TlSbBr6 (C2/m)

This crystal was built from TlSbF6 (C2/m) by replacing F by Br.

Method
The geometry is from PBEsol (our DFT code, 420 eV cutoff) under symmetry constraints. Single-point runs followed with the hybrid HSE06 (our DFT code). Values from the machine-learned potential PET-MAD-S 1.6 and r2SCAN (our DFT code) follow a separate relaxation.

Computing times, on virtual CPUs of a shared AMD EPYC server
Method | k-points | One run
PBEsol (our DFT code) | 4×4×4 | 30 s on 1 CPU
r2SCAN (our DFT code) | 4×4×4 | 33 s on 1 CPU
TASK (GPAW) | 4×4×4 | not given
TASK (VASP) | 4×4×4 | not given
HSE06 (our DFT code) | 2×2×2 | 37 s on 1 CPU
HISS (our DFT code) | 2×2×2 | 44 s on 1 CPU
PET-MAD-S 1.6 | n/a | under 1 s on 1 CPU
One run is the wall time to compute the 8-atom cell from scratch, at fixed geometry with those k-points, plus any analysis of its bands, orbitals and charges, which differs between methods.

The cell's proportions changed by 49% as it relaxed. Spin-orbit coupling is left out of the properties listed below, though the crystal holds Sb and Tl. The formation energy's elemental references include the Br2 molecule.

Structure
data_TlSbBr6
_symmetry_space_group_name_H-M 'C2/m'
_symmetry_Int_Tables_number 12
_cell_length_a 10.257
_cell_length_b 8.287
_cell_length_c 8.348
_cell_angle_alpha 90
_cell_angle_beta 124.06
_cell_angle_gamma 90
loop_
_atom_site_label
_atom_site_fract_x
_atom_site_fract_y
_atom_site_fract_z
Br1 0.2443 0 0.488
Br2 0.3739 0.2812 0.231
Sb1 0 0 0.5
Tl1 0 0 0

Sb has 6 Br at 2.56 to 2.60 Å.

Properties
Property | Method and value
Band gap (eV) | PBEsol gives 0.74, HSE06 gives 1.62, r2SCAN gives 1.22
Formation energy (eV/atom) | PBEsol gives −0.644, PET-MAD-S 1.6 gives −0.754, r2SCAN gives −0.739
Volume per atom (Å³) | PBEsol gives 36.74, PET-MAD-S 1.6 gives 37.01, r2SCAN gives 38.01
Bulk modulus (GPa) | PBEsol gives 6, PET-MAD-S 1.6 gives 9, r2SCAN gives 7
Harmonic-mean electron mass (m_e) | PBEsol gives 0.635
Long-wavelength refractive index | r2SCAN gives 1.98

In PBEsol the gap is indirect; the valence edge is mainly Br p; the conduction edge is mainly Br p and Sb s.

Stability
At 0 K, PBEsol finds a vibration that is very soft or unstable.